Li17Ni3Sn6 (P31m)

The starting structure is that of Li17Ag3Sn6 (P31m), with Ag replaced by Ni.

Method
VASP relaxed the atoms and the lattice in PBE, with PBE PAW potentials (Li_sv, Ni_pv, Sn_d), a 520 eV cutoff, Gaussian smearing of 0.1 eV and 4×4×3 k-points along the computed cell's own vectors. The spins are collinear and spin–orbit coupling is left out, so no moment has an orbital part. An atom's moment is the part within a sphere round it, so the atoms' moments needn't add up to the cell's.

Computing times, on virtual CPUs of a shared server
Method | k-points | Work | Runs | Total CPU time
PBE (VASP) | 4×4×3 | 1 cell of 26 atoms, relaxed | 5 | 3.2 h
A total includes any relaxation, mostly from another method's geometry, and further runs for band edges, spin states, other properties or references, whose cells and meshes can differ.

The PBE formation energy is against the pure elements, each relaxed by the same method, and has no fitted corrections. In a test on known compounds, such values lay typically 0.05 eV per atom from measured enthalpies, and over 0.18 in one case of ten. It doesn't show whether the crystal is stable against other compounds.

Results
Property | Method and value
Net spin moment of the 26-atom cell | PBE gives 0.00 μB
Formation energy | PBE gives −0.321 eV/atom
Volume | PBE gives 16.91 Å³ per atom

In PBE the state given has no atom with a moment of 0.1 μB or more, and no gap or one of under 0.1 eV. Its spins started with sizes of 1.5 μB on Ni. The crystal was first relaxed from a start with parallel spins, and two other patterns of signs were then tried at that geometry. Both ended with much the same moments as the first. An order that wasn't tried may lie lower. The relaxation kept the symmetry of the atoms and their starting spins. Any distortions of under 0.02 Å were then averaged out.

Structure
The crystal is trigonal, P31m (No. 157), with a = 7.753 Å, c = 8.445 Å. These and the sites are of the conventional cell, and the computed one has 26 atoms.

Element | Site | Position | Spin moment in PBE (μB)
Li | 3c | 0, 0.2852, 0.3312 | 0.00
Li | 3c | 0, 0.6555, 0.8335 | 0.00
Li | 3c | 0, 0.6654, 0.1499 | 0.00
Li | 2b | 1/3, 2/3, 0.6788 | 0.00
Li | 3c | 0, 0.3148, 0.6529 | 0.00
Li | 2b | 1/3, 2/3, 0.3155 | 0.00
Li | 1a | 0, 0, 0.8569 | 0.00
Ni | 1a | 0, 0, 0.5291 | 0.00
Ni | 2b | 1/3, 2/3, 0.9952 | 0.00
Sn | 3c | 0, 0.6632, 0.4966 | 0.00
Sn | 3c | 0, 0.3425, 0.9935 | 0.00